Crystal record: Gd2Au2GaP (P-6m2)

This crystal was modelled from Nd2Au2GaBi (P-6m2; itself made from SmAuPb by substitution) by replacing Nd by Gd, then replacing Bi by P.

How was it computed?
The geometry is from PBEsol (420 eV cutoff) under symmetry constraints. Values from the machine-learned potential SevenNet-0 follow a separate relaxation.

Computing times, on virtual CPUs of a shared Intel Xeon (Granite Rapids) server
Method | k-points | One run
PBEsol | 10×10×6 | 1.7 min on 4 CPUs
r2SCAN | 10×10×6 | 7.3 min on 1 CPU
SevenNet-0 | n/a | under 1 s on 1 CPU
One run is the wall time to compute the 6-atom cell from scratch, at fixed geometry with those k-points, plus any analysis of its bands, orbitals and charges, which differs between methods.

A machine-learned potential finds that this structure, once disturbed, distorts and gains at least 19 meV per atom. The formation energy's elemental references include orthorhombic P. PBEsol: Without U the 4f levels lie too near the Fermi level. Bulk Gd2Au2GaP was computed with parallel spins. At its relaxed geometry under PBEsol, the lower of two antiparallel starts ends within 15 meV per magnetic atom, so the true order is left open.

Where are the atoms?
data_Gd2Au2GaP
_symmetry_space_group_name_H-M 'P-6m2'
_symmetry_Int_Tables_number 187
_cell_length_a 4.318
_cell_length_b 4.318
_cell_length_c 7.618
_cell_angle_alpha 90
_cell_angle_beta 90
_cell_angle_gamma 120
loop_
_atom_site_label
_atom_site_fract_x
_atom_site_fract_y
_atom_site_fract_z
Ga1 0.6667 0.3333 0.5
Gd1 0 0 0.2539
Au1 0.6667 0.3333 0
Au2 0.3333 0.6667 0.5
P1 0.3333 0.6667 0

What does the calculation predict?
Property | PBEsol | SevenNet-0
Formation energy (eV/atom) | −0.877 | −0.904
Spin moment per atom (μB) | 2.38 | n/a
Volume per atom (Å³) | 20.50 | 21.46
Bulk modulus (GPa) | n/a | 100

It has no band gap in PBEsol, and the states at the Fermi level are mainly Gd d and Gd f.

What is known of its stability?
At 0 K, SevenNet-0 finds it unstable, with imaginary vibration at the zone centre (down to 37i cm⁻¹).